Relaxed structures: Zr4ZnSb

Films of Zr4ZnSb with (101) faces were cut to different thicknesses. Each has the bulk's composition, and bare surfaces. Indices refer to the conventional cell of the ordered crystal (P4/mcc). The in-plane lattice was held at the bulk's, and all atoms relaxed.

Zr4ZnSb (P4/mcc), relaxed in PBEsol (VASP):
{"group": "P4/mcc", "cell": {"a": 6.629, "c": 5.677}, "sites": [["Sb", "2c", 0.5, 0.5, 0.25], ["Zn", "2a", 0, 0, 0.25], ["Zr", "8m", 0.1428, 0.3395, 0]]}

The (101) surface of Zr4ZnSb (P4/mcc), 4.3 Å film, relaxed in r2SCAN (VASP):
12
Lattice="6.7305 0 0 0 8.8089 0 0 0 16.079" pbc="T T F"
Sb 3.388 1.709 6.358
Zn 6.653 6.102 6.77
Zr 5.795 3.323 6.946
Zr 2.593 7.61 6.875
Zr 2.244 4.256 7.506
Zr 5.552 8.716 7.72
Zr 1.178 1.456 8.359
Zr 4.487 5.916 8.573
Zr 0.936 6.849 9.133
Zr 4.138 2.562 9.204
Zn 0.077 4.07 9.309
Sb 3.343 8.463 9.721

The (101) surface of Zr4ZnSb (P4/mcc), 4.3 Å film, relaxed in PBEsol (VASP):
12
Lattice="6.629 0 0 0 8.7275 0 0 0 16.079" pbc="T T F"
Sb 3.331 1.695 6.371
Zn 6.558 6.051 6.762
Zr 5.716 3.304 6.947
Zr 2.549 7.553 6.903
Zr 2.21 4.228 7.508
Zr 5.474 8.634 7.711
Zr 1.155 1.444 8.368
Zr 4.419 5.85 8.571
Zr 0.913 6.774 9.132
Zr 4.08 2.525 9.176
Zn 0.071 4.027 9.317
Sb 3.298 8.383 9.708

The (101) surface of Zr4ZnSb (P4/mcc), 6.5 Å film, relaxed in r2SCAN (VASP):
18
Lattice="6.7305 0 0 0 8.8089 0 0 0 18.2353" pbc="T T F"
Sb 3.357 1.683 6.455
Zr 2.129 7.652 6.739
Zr 5.851 3.239 6.758
Zn 6.695 5.913 6.93
Zr 2.314 4.248 7.505
Zr 5.762 8.543 7.502
Zr 1.033 1.488 8.703
Zr 4.436 5.778 8.872
Zn 0.042 4.155 9.118
Sb 3.386 8.56 9.118
Zr 4.436 2.532 9.364
Zr 1.033 6.823 9.532
Zr 2.314 4.062 10.73
Zr 5.762 8.576 10.734
Zn 6.695 2.397 11.305
Zr 2.129 0.659 11.496
Zr 5.851 5.072 11.477
Sb 3.357 6.627 11.781

The (101) surface of Zr4ZnSb (P4/mcc), 6.5 Å film, relaxed in PBEsol (VASP):
18
Lattice="6.629 0 0 0 8.7275 0 0 0 18.2353" pbc="T T F"
Sb 3.285 1.621 6.511
Zr 5.776 3.141 6.788
Zr 2.143 7.498 6.777
Zn 6.572 5.816 6.957
Zr 2.283 4.188 7.519
Zr 5.688 8.462 7.515
Zr 1.014 1.475 8.722
Zr 4.346 5.733 8.856
Zn 0.021 4.117 9.118
Sb 3.343 8.481 9.118
Zr 4.346 2.501 9.379
Zr 1.014 6.759 9.513
Zr 2.283 4.046 10.716
Zr 5.688 8.499 10.72
Zn 6.572 2.418 11.278
Zr 5.776 5.093 11.448
Zr 2.143 0.736 11.458
Sb 3.285 6.612 11.724

The (101) surface of Zr4ZnSb (P4/mcc), 8.6 Å film, relaxed in r2SCAN (VASP):
24
Lattice="6.7305 0 0 0 8.8089 0 0 0 20.3915" pbc="T T F"
Sb 3.354 1.558 6.506
Zr 2.483 7.339 6.713
Zr 5.799 3.267 6.836
Zn 0.09 5.875 6.884
Zr 5.742 8.504 7.498
Zr 2.316 4.151 7.588
Zr 0.999 1.487 8.613
Zr 4.49 5.812 8.641
Sb 3.364 8.611 9.13
Zn 0.016 4.126 9.221
Zr 4.432 2.503 9.447
Zr 0.972 6.821 9.433
Zr 2.298 3.946 10.944
Zr 5.758 8.437 10.958
Zn 6.715 2.323 11.171
Sb 3.366 6.647 11.262
Zr 2.24 0.637 11.75
Zr 5.731 4.962 11.779
Zr 4.414 2.298 12.804
Zr 0.989 6.754 12.894
Zn 6.641 0.574 13.507
Zr 0.931 3.182 13.556
Zr 4.248 7.919 13.679
Sb 3.376 4.891 13.886

The (101) surface of Zr4ZnSb (P4/mcc), 8.6 Å film, relaxed in PBEsol (VASP):
24
Lattice="6.629 0 0 0 8.7275 0 0 0 20.3915" pbc="T T F"
Sb 3.282 1.54 6.547
Zr 2.454 7.275 6.748
Zr 5.688 3.238 6.865
Zn 0.082 5.828 6.905
Zr 5.665 8.44 7.506
Zr 2.287 4.124 7.621
Zr 0.977 1.486 8.618
Zr 4.426 5.776 8.651
Sb 3.312 8.543 9.139
Zn 0.011 4.1 9.233
Zr 0.956 6.76 9.442
Zr 4.359 2.485 9.452
Zr 2.27 3.904 10.939
Zr 5.673 8.356 10.95
Zn 6.618 2.29 11.159
Sb 3.317 6.574 11.252
Zr 2.203 0.613 11.74
Zr 5.652 4.904 11.773
Zr 4.342 2.266 12.771
Zr 0.964 6.677 12.885
Zn 6.547 0.561 13.487
Zr 0.941 3.152 13.526
Zr 4.175 7.842 13.644
Sb 3.347 4.849 13.844
